Sc2O2BrI (P4mm)

Sc2O2BrI was derived from La2O2BrI (P4mm) by replacing La by Sc.

How was it computed?
We optimised the atoms and lattice with plane-wave rev-vdW-DF2 in VASP, keeping the symmetry. We then ran the hybrid HSE06+D3(BJ) (VASP) on the result. For comparison we relaxed it with the machine-learned potential PET-OMat-S+D3(BJ).

Computing times, on virtual CPUs of a shared Intel Xeon server
Method | k-points | One run
rev-vdW-DF2 (VASP) | 6×6×3 | 57 s on 1 CPU
r2SCAN+D3(BJ) (VASP) | 6×6×3 | 84 s on 1 CPU
MS1 (VASP) | 6×6×3 | 82 s on 1 CPU
HSE06+D3(BJ) (VASP) | 4×4×2 | 8.8 min on 2 CPUs
DD-r2SCANH (VASP) | 4×4×2 | 9.9 min on 2 CPUs
HSE06+BSE (VASP) | 7×7×3 | 13 min on 16 CPUs
PET-OMat-S+D3(BJ) | n/a | under 1 s on 1 CPU
One run is the wall time to compute the 6-atom cell from scratch, at fixed geometry with those k-points, plus any analysis of its bands, orbitals and charges, which differs between methods. One run of DD-r2SCANH (VASP) leaves out the run for its permittivity. The time of a method with +BSE in its name includes its semilocal bands and screening, but not the run whose gap it borrows.

A machine-learned potential finds that this structure, once disturbed, distorts and gains at least 36 meV per atom. Spin-orbit coupling is left out of the properties listed below, though the crystal holds I. The formation energy's elemental references include the Br2 molecule and the I2 molecule.

Where are the atoms?
The crystal is tetragonal (P4mm). Its primitive cell in JSON:
{"lattice_angstrom": [[3.6673, 0.0, 0.0], [0.0, 3.6673, 0.0], [0.0, 0.0, 8.6922]], "species": ["O", "O", "Br", "I", "Sc", "Sc"], "fractional": [[0.5, 0.0, 0.1528], [0.0, 0.5, 0.1528], [0.5, 0.5, 0.8458], [0.0, 0.0, 0.4849], [0.0, 0.0, 0.0369], [0.5, 0.5, 0.2694]]}

What does the calculation predict?
Property | rev-vdW-DF2 | HSE06+D3(BJ) | PET-OMat-S+D3(BJ)
Band gap (eV) | 2.03 | 3.16 | n/a
Formation energy (eV/atom) | −2.897 | n/a | n/a
Volume per atom (Å³) | 19.48 | n/a | 19.16
Bulk modulus (GPa) | 41 | n/a | 52

In rev-vdW-DF2 the gap is indirect; the valence edge is mainly I p; the conduction edge is mainly Sc d. Excitons were added by the Bethe-Salpeter equation (HSE06+BSE, in VASP), on r2SCAN bands moved rigidly to the gap of HSE06+D3(BJ). In tests, such excitons' binding energies lay 10 to 90% above those of published calculations. The ions are held still. In a polar crystal their screening weakens the real binding, at times severalfold if it is well under 1 eV. The equation's k-mesh and limited bands can put its refractive index 5% off, or 10% near the absorption edge. HSE06's gap is often 1 to 3 eV too narrow in a wide-gap crystal, and about 1 eV in a thin film, which puts the excitons too low by as much, and an index up to 15% too high. In HSE06+BSE, the lowest direct exciton's binding energy is 0.52 eV, the lowest bright exciton's energy is 3.29 eV and the mean refractive index at 589 nm is 2.45. The binding energy counts from the smallest direct gap, and that exciton is bright.

What is known of its stability?
At 0 K, rev-vdW-DF2 finds no imaginary vibration at the zone centre, though PET-OMat-S+D3(BJ) finds a vibration that is very soft or unstable.